Orthorhombic InGa2Al2P5 from first principles

This crystal was derived from InGa2Al2P5 (I-4m2; itself made from GaP by substitution) by rearranging the Al and In atoms into a pattern of space group C222.

HSE06: hybrid DFT (VASP), gave the structure
r2SCAN: meta-GGA DFT (VASP), relaxed for itself

Computing times, on virtual CPUs of a shared Intel Xeon server
Method | k-points | One run
HSE06 (VASP) | 3×3×3 | 20 min on 16 CPUs
r2SCAN (VASP) | 4×4×4 | 2.9 min on 8 CPUs
LAK (VASP) | 4×4×4 | 6.2 min on 4 CPUs
TM (VASP) | 4×4×4 | 7.6 min on 2 CPUs
M06-HF (VASP) | 2×2×2 | 7.6 min on 12 CPUs
One run is the wall time to compute the 20-atom cell from scratch, at fixed geometry with those k-points, plus any analysis of its bands, orbitals and charges, which differs between methods. Semilocal runs correct the energies, forces and stresses of HSE06 (VASP) for a coarse k-mesh, and a single run's time leaves them out.

The formation energy's elemental references include orthorhombic P. The HSE06 k-mesh is coarse, which can put its gap about 0.05 eV off.

The crystal is orthorhombic (C222). Its primitive cell in extended XYZ format, in Å:
20
Lattice="3.923 3.923 0 3.9232 -3.9232 0 -1.9615 -1.9615 -13.8801" pbc="T T T"
Al 3.923 0 -8.393
Al 1.962 -1.962 -5.487
Al 1.962 1.962 0
Al 1.962 -1.962 0
In 0 0 -8.381
In 1.962 1.962 -5.499
P 0.005 -1.952 -12.538
P 3.919 -1.971 -12.538
P 3.913 1.957 -1.342
P 3.933 -1.957 -1.342
P 1.945 -0.09 -4.038
P 5.901 0.089 -4.038
P 0.102 -2.064 -6.94
P 3.821 -1.859 -6.94
P 2.051 0.016 -9.842
P 1.872 -3.939 -9.842
Ga 1.962 1.962 -11.198
Ga 1.962 -1.962 -11.172
Ga 3.923 0 -2.708
Ga 0 0 -2.682

Property | Method and value
Band gap (eV) | HSE06 gives 2.25, r2SCAN gives 1.85
Formation energy (eV/atom) | HSE06 gives −0.548, r2SCAN gives −0.568
Volume per atom (Å³) | HSE06 gives 21.36, r2SCAN gives 21.33

In HSE06 the valence edge is mainly P p. M06-HF typically makes a semiconductor's gap 4.5 eV too wide. The hybrid M06-HF in the program VASP disagrees on the band gap, giving 5.95 eV.

At 0 K, the machine-learned potential SevenNet-l3i5 finds no imaginary vibration in a supercell of 80 atoms.